Relaxed structures: NbTe2

A uniaxial stress strained NbTe2 along [010]. Positive strain is tensile. The atoms and the rest of the lattice relaxed, so that the only stress is the imposed one.

NbTe2 (C2/m), relaxed in LDA (SIESTA):
{"group": "C2/m", "cell": {"a": 14.459, "b": 3.618, "c": 9.244, "beta": 109.95}, "sites": [["Nb", "2a", 0, 0, 0], ["Nb", "4i", 0.1376, 0.5, 0.2893], ["Te", "4i", 0.0015, 0, 0.3109], ["Te", "4i", 0.1507, 0.5, 0.0083], ["Te", "4i", 0.2021, 0.5, 0.6218]]}

NbTe2 (C2/m), +0.75% uniaxial strain along [010], relaxed in r2SCAN (VASP):
{"group": "C2/m", "cell": {"a": 15.001, "b": 3.721, "c": 9.606, "beta": 111.72}, "sites": [["Nb", "2a", 0, 0, 0], ["Nb", "4i", 0.138, 0.5, 0.2892], ["Te", "4i", 0.0066, 0, 0.3041], ["Te", "4i", 0.1463, 0.5, 0.0157], ["Te", "4i", 0.2063, 0.5, 0.6172]]}

NbTe2 (C2/m), +0.75% uniaxial strain along [010], relaxed in PBEsol (VASP):
{"group": "C2/m", "cell": {"a": 14.449, "b": 3.63, "c": 9.264, "beta": 110.06}, "sites": [["Nb", "2a", 0, 0, 0], ["Nb", "4i", 0.1367, 0.5, 0.2877], ["Te", "4i", 0.0009, 0, 0.3097], ["Te", "4i", 0.1507, 0.5, 0.0083], ["Te", "4i", 0.2032, 0.5, 0.619]]}

NbTe2 (C2/m), +0.75% uniaxial strain along [010], relaxed in LDA (SIESTA):
{"group": "C2/m", "cell": {"a": 14.405, "b": 3.645, "c": 9.24, "beta": 109.97}, "sites": [["Nb", "2a", 0, 0, 0], ["Nb", "4i", 0.1375, 0.5, 0.2894], ["Te", "4i", 0.0016, 0, 0.3109], ["Te", "4i", 0.1506, 0.5, 0.0083], ["Te", "4i", 0.2021, 0.5, 0.622]]}

NbTe2 (C2/m), +1.5% uniaxial strain along [010], relaxed in r2SCAN (VASP):
{"group": "C2/m", "cell": {"a": 14.948, "b": 3.749, "c": 9.589, "beta": 111.67}, "sites": [["Nb", "2a", 0, 0, 0], ["Nb", "4i", 0.1378, 0.5, 0.2894], ["Te", "4i", 0.0069, 0, 0.3046], ["Te", "4i", 0.146, 0.5, 0.0154], ["Te", "4i", 0.2065, 0.5, 0.6177]]}

NbTe2 (C2/m), +1.5% uniaxial strain along [010], relaxed in PBEsol (VASP):
{"group": "C2/m", "cell": {"a": 14.398, "b": 3.657, "c": 9.259, "beta": 110.11}, "sites": [["Nb", "2a", 0, 0, 0], ["Nb", "4i", 0.1365, 0.5, 0.2877], ["Te", "4i", 0.0011, 0, 0.3098], ["Te", "4i", 0.1506, 0.5, 0.0082], ["Te", "4i", 0.2032, 0.5, 0.6192]]}

NbTe2 (C2/m), +1.5% uniaxial strain along [010], relaxed in LDA (SIESTA):
{"group": "C2/m", "cell": {"a": 14.355, "b": 3.672, "c": 9.237, "beta": 110.01}, "sites": [["Nb", "2a", 0, 0, 0], ["Nb", "4i", 0.1374, 0.5, 0.2895], ["Te", "4i", 0.0017, 0, 0.311], ["Te", "4i", 0.1505, 0.5, 0.0084], ["Te", "4i", 0.2022, 0.5, 0.6222]]}

NbTe2 (C2/m), +2.25% uniaxial strain along [010], relaxed in r2SCAN (VASP):
{"group": "C2/m", "cell": {"a": 14.898, "b": 3.777, "c": 9.58, "beta": 111.66}, "sites": [["Nb", "2a", 0, 0, 0], ["Nb", "4i", 0.1376, 0.5, 0.2894], ["Te", "4i", 0.007, 0, 0.3049], ["Te", "4i", 0.1458, 0.5, 0.0152], ["Te", "4i", 0.2066, 0.5, 0.618]]}

NbTe2 (C2/m), +2.25% uniaxial strain along [010], relaxed in PBEsol (VASP):
{"group": "C2/m", "cell": {"a": 14.343, "b": 3.684, "c": 9.253, "beta": 110.11}, "sites": [["Nb", "2a", 0, 0, 0], ["Nb", "4i", 0.1363, 0.5, 0.2878], ["Te", "4i", 0.0012, 0, 0.3101], ["Te", "4i", 0.1505, 0.5, 0.008], ["Te", "4i", 0.2033, 0.5, 0.6194]]}

NbTe2 (C2/m), +2.25% uniaxial strain along [010], relaxed in LDA (SIESTA):
{"group": "C2/m", "cell": {"a": 14.306, "b": 3.7, "c": 9.232, "beta": 110.03}, "sites": [["Nb", "2a", 0, 0, 0], ["Nb", "4i", 0.1373, 0.5, 0.2896], ["Te", "4i", 0.0018, 0, 0.3111], ["Te", "4i", 0.1504, 0.5, 0.0083], ["Te", "4i", 0.2023, 0.5, 0.6225]]}

NbTe2 (C2/m), +2.25% uniaxial strain along [010], other dimensions held, relaxed in r2SCAN (VASP):
{"group": "C2/m", "cell": {"a": 15.057, "b": 3.777, "c": 9.605, "beta": 111.69}, "sites": [["Nb", "2a", 0, 0, 0], ["Nb", "4i", 0.1379, 0.5, 0.2895], ["Te", "4i", 0.0085, 0, 0.3051], ["Te", "4i", 0.1445, 0.5, 0.0147], ["Te", "4i", 0.2078, 0.5, 0.6183]]}

NbTe2 (C2/m), +2.25% uniaxial strain along [010], other dimensions held, relaxed in PBEsol (VASP):
{"group": "C2/m", "cell": {"a": 14.501, "b": 3.684, "c": 9.269, "beta": 110.03}, "sites": [["Nb", "2a", 0, 0, 0], ["Nb", "4i", 0.1364, 0.5, 0.2878], ["Te", "4i", 0.0024, 0, 0.3103], ["Te", "4i", 0.1492, 0.5, 0.0074], ["Te", "4i", 0.2047, 0.5, 0.6197]]}

NbTe2 (C2/m), +2.25% uniaxial strain along [010], other dimensions held, relaxed in LDA (SIESTA):
{"group": "C2/m", "cell": {"a": 14.456, "b": 3.7, "c": 9.242, "beta": 109.94}, "sites": [["Nb", "2a", 0, 0, 0], ["Nb", "4i", 0.1374, 0.5, 0.2897], ["Te", "4i", 0.0032, 0, 0.3115], ["Te", "4i", 0.1492, 0.5, 0.0076], ["Te", "4i", 0.2035, 0.5, 0.6229]]}
